Relaxed structures: PtNi3SiGe3

A uniaxial stress strained PtNi3SiGe3 along [001]. Positive strain is tensile. Indices refer to the conventional cell of the ordered crystal (Pm). The atoms and the rest of the lattice relaxed, so that the only stress is the imposed one.

PtNi3SiGe3 (Pm), relaxed in PBE (GPAW):
{"group": "Pm", "cell": {"a": 5.43, "b": 3.516, "c": 5.934, "beta": 90.11}, "sites": [["Ge", "1a", 0.1794, 0, 0.5947], ["Ge", "1a", 0.6939, 0, 0.9049], ["Ge", "1b", 0.2996, 0.5, 0.0727], ["Ni", "1a", 0.9997, 0, 0.197], ["Ni", "1b", 0.5023, 0.5, 0.6904], ["Ni", "1b", 0.9871, 0.5, 0.8009], ["Pt", "1a", 0.5141, 0, 0.3162], ["Si", "1b", 0.8238, 0.5, 0.4233]]}

PtNi3SiGe3 (Pm), -0.8% uniaxial strain along [001], relaxed in PBE (GPAW):
{"group": "Pm", "cell": {"a": 5.439, "b": 3.528, "c": 5.887, "beta": 90.08}, "sites": [["Ge", "1a", 0.1788, 0, 0.5958], ["Ge", "1a", 0.6934, 0, 0.9035], ["Ge", "1b", 0.3003, 0.5, 0.0739], ["Ni", "1a", 0, 0, 0.196], ["Ni", "1b", 0.502, 0.5, 0.6901], ["Ni", "1b", 0.9867, 0.5, 0.8019], ["Pt", "1a", 0.5145, 0, 0.3169], ["Si", "1b", 0.8242, 0.5, 0.4221]]}

PtNi3SiGe3 (Pm), -1.6% uniaxial strain along [001], relaxed in PBE (GPAW):
{"group": "Pm", "cell": {"a": 5.447, "b": 3.542, "c": 5.84, "beta": 90.05}, "sites": [["Ge", "1a", 0.1781, 0, 0.597], ["Ge", "1a", 0.693, 0, 0.902], ["Ge", "1b", 0.3008, 0.5, 0.0751], ["Ni", "1a", 0.0002, 0, 0.195], ["Ni", "1b", 0.5018, 0.5, 0.6898], ["Ni", "1b", 0.9863, 0.5, 0.8028], ["Pt", "1a", 0.515, 0, 0.3175], ["Si", "1b", 0.8247, 0.5, 0.4208]]}

PtNi3SiGe3 (Pm), -2.4% uniaxial strain along [001], relaxed in PBE (GPAW):
{"group": "Pm", "cell": {"a": 5.454, "b": 3.556, "c": 5.792, "beta": 90.02}, "sites": [["Ge", "1a", 0.1775, 0, 0.5983], ["Ge", "1a", 0.6926, 0, 0.9004], ["Ge", "1b", 0.3013, 0.5, 0.0765], ["Ni", "1a", 0.0005, 0, 0.194], ["Ni", "1b", 0.5016, 0.5, 0.6896], ["Ni", "1b", 0.986, 0.5, 0.8037], ["Pt", "1a", 0.5155, 0, 0.3182], ["Si", "1b", 0.8251, 0.5, 0.4193]]}

PtNi3SiGe3 (Pm), -2.4% uniaxial strain along [001], other dimensions held, relaxed in PBE (GPAW):
{"group": "Pm", "cell": {"a": 5.43, "b": 3.516, "c": 5.792, "beta": 90.11}, "sites": [["Ge", "1a", 0.1772, 0, 0.5973], ["Ge", "1a", 0.6918, 0, 0.9017], ["Ge", "1b", 0.3017, 0.5, 0.0748], ["Ni", "1a", 0.0011, 0, 0.1935], ["Ni", "1b", 0.5008, 0.5, 0.6891], ["Ni", "1b", 0.9852, 0.5, 0.8045], ["Pt", "1a", 0.5157, 0, 0.3184], ["Si", "1b", 0.8264, 0.5, 0.4206]]}
